Relaxed structures: CdHgPCl

Sheets with different numbers of (0001) layers were taken from layered CdHgPCl, stacked as in the bulk. Indices refer to the conventional cell of the ordered crystal (R3m). Each sheet stands free in vacuum, and its atoms and in-plane lattice relaxed.

A sheet of CdHgPCl (R3m), 1 layer, unstable to distortion according to a learned potential, relaxed in PBE+D3(BJ) (VASP):
4
Lattice="4.3049 0 0 -2.1525 3.7282 0 0 0 16.7342" pbc="T T F"
Hg 2.152 1.243 6.499
P 0 2.485 6.613
Cd 0 2.485 9.096
Cl 0 0 10.261

A sheet of CdHgPCl (R3m), 2 layers, relaxed in PBE+D3(BJ) (VASP):
8
Lattice="4.3021 0 0 -2.151 3.7257 0 0 0 23.7904" pbc="T T F"
Hg 2.151 1.242 6.501
P 0 2.484 6.618
Cd 0 2.484 9.108
Cl 0 0 10.249
Hg 0 0 13.529
P 2.151 1.242 13.678
Cd 2.151 1.242 16.162
Cl 0 2.484 17.318

A sheet of CdHgPCl (R3m), 3 layers, relaxed in PBE+D3(BJ) (VASP):
12
Lattice="4.3014 0 0 -2.1507 3.7251 0 0 0 30.8466" pbc="T T F"
Hg 2.151 1.242 6.508
P 0 2.483 6.63
Cd 0 2.483 9.123
Cl 0 0 10.259
Hg 0 0 13.529
P 2.151 1.242 13.675
Cd 2.151 1.242 16.16
Cl 0 2.483 17.304
Hg 0 2.483 20.578
P 0 0 20.731
Cd 0 0 23.214
Cl 2.151 1.242 24.373
